In4Ga2P5As (Pm)

The starting structure is that of InP (F-43m), with 1/6 of the P replaced by As and 1/3 of the In replaced by Ga in one ordered arrangement.

Structure relaxed by PBE in the program VASP. Also run on that structure: the hybrid HSE06@PBE (GPAW). Relaxed separately: the machine-learned potential PET-OMAD-S.

Computing times, on virtual CPUs of a shared server
Method | k-points | One run
PBE (VASP) | 4×6×2 | not given
HSE06@PBE (GPAW) | 3×4×1 | 2.2 min on 2 CPUs
PET-OMAD-S | n/a | under 1 s on 1 CPU
One run is the wall time to compute the 12-atom cell from scratch, at fixed geometry with those k-points, plus any analysis of its bands, orbitals and charges, which differs between methods.

The formation energy's elemental references include orthorhombic P.

The crystal is monoclinic (Pm). Its primitive cell in fractional coordinates:
a, b, c = 5.847, 4.124, 12.416 Å; α, β, γ = 90°, 90.06°, 90°
P 0.7245 0 0.8271
P 0.2657 0.5 0.6641
P 0.7254 0 0.5028
P 0.2631 0.5 0.3467
P 0.7617 0 0.1698
Ga 0.5013 0.5 0.8227
Ga 0.5 0.5 0.5045
As 0.2641 0.5 0.9894
In 0.9865 0 0.993
In 0.0006 0 0.6654
In 0.0028 0 0.3421
In 0.5044 0.5 0.1724

Band gap (eV): PBE gives 0.32, HSE06@PBE gives 1.00
Formation energy (eV/atom): PBE gives −0.270, PET-OMAD-S gives −0.246
Volume per atom (Å³): PBE gives 24.95, PET-OMAD-S gives 23.98
Bulk modulus (GPa): PET-OMAD-S gives 66
Harmonic-mean electron mass (m_e): PBE gives 0.039
Harmonic-mean hole mass (m_e): PBE gives 0.10

In PBE the gap is direct; the valence edge is mainly As p and P p; the conduction edge is mainly P s, In s and Ga s. The tight-binding model GFN1-xTB has no result, as it failed a test of convergence.

At 0 K, PET-OMAD-S finds no imaginary vibration in a supercell of 48 atoms.